Computed properties of RbTlSc2S4 (P-6m2)

This crystal was built from RbKSc2S4 (P-6m2) by replacing K by Tl.

HSE06: hybrid DFT (VASP), gave the structure
r2SCAN: meta-GGA DFT (VASP), relaxed for itself
PET-MAD-S 1.6+D3(BJ): machine-learned potential, relaxed for itself

Computing times, on virtual CPUs of a shared Intel Xeon server
Method | k-points | One run
HSE06 (VASP) | 4×4×1 | not given
r2SCAN (VASP) | 7×7×2 | not given
MS2 (GPAW) | 7×7×2 | 15 min on 2 CPUs
TM (VASP) | 7×7×2 | not given
DD-RSH-CAM (VASP) | 4×4×1 | not given
HSE06+BSE (VASP) | 9×9×2 | not given
PET-MAD-S 1.6+D3(BJ) | n/a | 1 s on 1 CPU
One run is the wall time to compute the 8-atom cell from scratch, at fixed geometry with those k-points, plus any analysis of its bands, orbitals and charges, which differs between methods. One run of DD-RSH-CAM (VASP) leaves out the run for its permittivity. Semilocal runs correct the energies, forces and stresses of HSE06 (VASP) for a coarse k-mesh, and a single run's time leaves them out. The time of a method with +BSE in its name includes its semilocal bands and screening, but not the run whose gap it borrows.

Spin-orbit coupling is left out of the properties listed below, though the crystal holds Tl. The formation energy's elemental references include the S8 molecule. The HSE06 k-mesh is coarse, which can put its gap about 0.05 eV off.

Property | Method and value
Band gap (eV) | HSE06 gives 2.18, r2SCAN gives 1.75
Formation energy (eV/atom) | HSE06 gives −1.713, r2SCAN gives −1.804, PET-MAD-S 1.6+D3(BJ) gives −1.906
Volume per atom (Å³) | HSE06 gives 23.79, r2SCAN gives 23.81, PET-MAD-S 1.6+D3(BJ) gives 23.40
Bulk modulus (GPa) | PET-MAD-S 1.6+D3(BJ) gives 52

In HSE06 the gap is indirect. LDA in the program VASP disagrees on the band gap, giving 1.06 eV. Excitons were added by the Bethe-Salpeter equation (HSE06+BSE, in VASP), on r2SCAN bands moved rigidly to the gap of HSE06. In tests, such excitons' binding energies lay 10 to 90% above those of published calculations. The ions are held still. In a polar crystal their screening weakens the real binding, at times severalfold if it is well under 1 eV. In HSE06+BSE, the lowest direct exciton's binding energy is 0.33 eV. The binding energy counts from the smallest direct gap, and that exciton is dark or weak.

At 0 K, PET-MAD-S 1.6+D3(BJ) finds no imaginary vibration in a supercell of 32 atoms.

The crystal is hexagonal (P-6m2). Its primitive cell in JSON:
{"lattice_angstrom": [[3.8205, 0.0, 0.0], [-1.9102, 3.3086, 0.0], [0.0, 0.0, 15.0548]], "species": ["S", "S", "S", "S", "Tl", "Sc", "Sc", "Rb"], "fractional": [[0.0, 0.0, 0.3454], [0.0, 0.0, 0.6546], [0.3333, 0.6667, 0.1597], [0.3333, 0.6667, 0.8403], [0.3333, 0.6667, 0.5], [0.6667, 0.3333, 0.2527], [0.6667, 0.3333, 0.7473], [0.0, 0.0, 0.0]]}